Relaxed structures: TaMo

Films of TaMo were cut with (001) or (110) faces. Each has the bulk's composition, and bare surfaces. Indices refer to the conventional cell of the ordered crystal (Pmmm). On the cubic axes of the simpler crystal in which Mo and Ta aren't told apart, (001) is of the type {110} and (110) is of the type {211}. The in-plane lattice was held at the bulk's, and all atoms relaxed.

TaMo (Pmmm), relaxed in r2SCAN:
{"group": "Pmmm", "cell": {"a": 3.214, "b": 4.493, "c": 9.241}, "sites": [["Mo", "1c", 0, 0, 0.5], ["Mo", "1f", 0.5, 0.5, 0], ["Mo", "2s", 0.5, 0, 0.2562], ["Ta", "1a", 0, 0, 0], ["Ta", "1h", 0.5, 0.5, 0.5], ["Ta", "2r", 0, 0.5, 0.2427]]}

TaMo (Pmmm), relaxed in PBEsol:
{"group": "Pmmm", "cell": {"a": 3.192, "b": 4.481, "c": 9.141}, "sites": [["Mo", "1c", 0, 0, 0.5], ["Mo", "1f", 0.5, 0.5, 0], ["Mo", "2s", 0.5, 0, 0.2553], ["Ta", "1a", 0, 0, 0], ["Ta", "1h", 0.5, 0.5, 0.5], ["Ta", "2r", 0, 0.5, 0.2438]]}

The (001) surface of TaMo (Pmmm), 11.4 Å film, relaxed in r2SCAN:
10
Lattice="3.2142 0 0 0 4.4933 0 0 0 22.1349" pbc="T T F"
Ta 1.607 2.247 6.464
Mo 0 0 6.597
Mo 1.607 0 8.719
Ta 0 2.247 8.818
Ta 0 0 11.067
Mo 1.607 2.247 11.067
Ta 0 2.247 13.317
Mo 1.607 0 13.415
Mo 0 0 15.538
Ta 1.607 2.247 15.67

The (001) surface of TaMo (Pmmm), 11.4 Å film, relaxed in PBEsol:
10
Lattice="3.1918 0 0 0 4.4807 0 0 0 22.1349" pbc="T T F"
Ta 1.596 2.24 6.504
Mo 0 0 6.639
Mo 1.596 0 8.743
Ta 0 2.24 8.833
Ta 0 0 11.067
Mo 1.596 2.24 11.067
Ta 0 2.24 13.302
Mo 1.596 0 13.392
Mo 0 0 15.496
Ta 1.596 2.24 15.63

The (110) surface of TaMo (Pmmm), 11.7 Å film, relaxed in r2SCAN:
36
Lattice="9.2403 0 0 0 5.5245 0 0 0 23.4025" pbc="T T F"
Mo 0 0.985 6.598
Mo 4.62 3.73 6.643
Ta 4.62 1.04 6.652
Ta 0 3.743 6.656
Mo 2.381 2.761 7.738
Mo 6.859 2.761 7.738
Ta 2.232 0.009 7.766
Ta 7.009 0.009 7.766
Ta 0 1.819 9.072
Mo 4.62 1.821 9.1
Mo 0 4.579 9.074
Ta 4.62 4.596 9.06
Mo 2.36 0.889 10.39
Mo 6.88 0.889 10.39
Ta 2.247 3.651 10.402
Ta 6.993 3.651 10.402
Mo 0 2.709 11.701
Ta 4.62 2.709 11.701
Ta 0 5.471 11.701
Mo 4.62 5.471 11.701
Ta 2.247 1.767 13.001
Ta 6.993 1.767 13.001
Mo 2.36 4.529 13.013
Mo 6.88 4.529 13.013
Mo 0 0.839 14.328
Ta 4.62 0.822 14.342
Ta 0 3.599 14.331
Mo 4.62 3.597 14.303
Ta 2.232 5.409 15.637
Ta 7.009 5.409 15.637
Mo 2.381 2.657 15.665
Mo 6.859 2.657 15.665
Ta 0 1.675 16.747
Mo 4.62 1.688 16.76
Mo 0 4.433 16.804
Ta 4.62 4.378 16.75

The (110) surface of TaMo (Pmmm), 11.7 Å film, relaxed in PBEsol:
36
Lattice="9.1414 0 0 0 5.5013 0 0 0 23.4025" pbc="T T F"
Mo 0 0.97 6.638
Ta 4.571 1.031 6.668
Ta 0 3.713 6.678
Mo 4.571 3.703 6.679
Ta 2.215 0 7.782
Ta 6.926 0 7.782
Mo 2.349 2.738 7.764
Mo 6.792 2.738 7.764
Ta 0 1.805 9.095
Mo 4.571 1.808 9.118
Mo 0 4.553 9.091
Ta 4.571 4.571 9.082
Mo 2.329 0.883 10.397
Mo 6.813 0.883 10.397
Ta 2.23 3.633 10.407
Ta 6.911 3.633 10.407
Mo 0 2.698 11.701
Ta 4.571 2.698 11.701
Ta 0 5.448 11.701
Mo 4.571 5.448 11.701
Ta 2.23 1.762 12.996
Ta 6.911 1.762 12.996
Mo 2.329 4.513 13.005
Mo 6.813 4.513 13.005
Mo 0 0.843 14.311
Ta 4.571 0.824 14.32
Ta 0 3.59 14.307
Mo 4.571 3.588 14.285
Mo 2.349 2.657 15.639
Mo 6.792 2.657 15.639
Ta 2.215 5.395 15.62
Ta 6.926 5.395 15.62
Ta 0 1.683 16.725
Mo 4.571 1.692 16.723
Ta 4.571 4.364 16.735
Mo 0 4.425 16.765
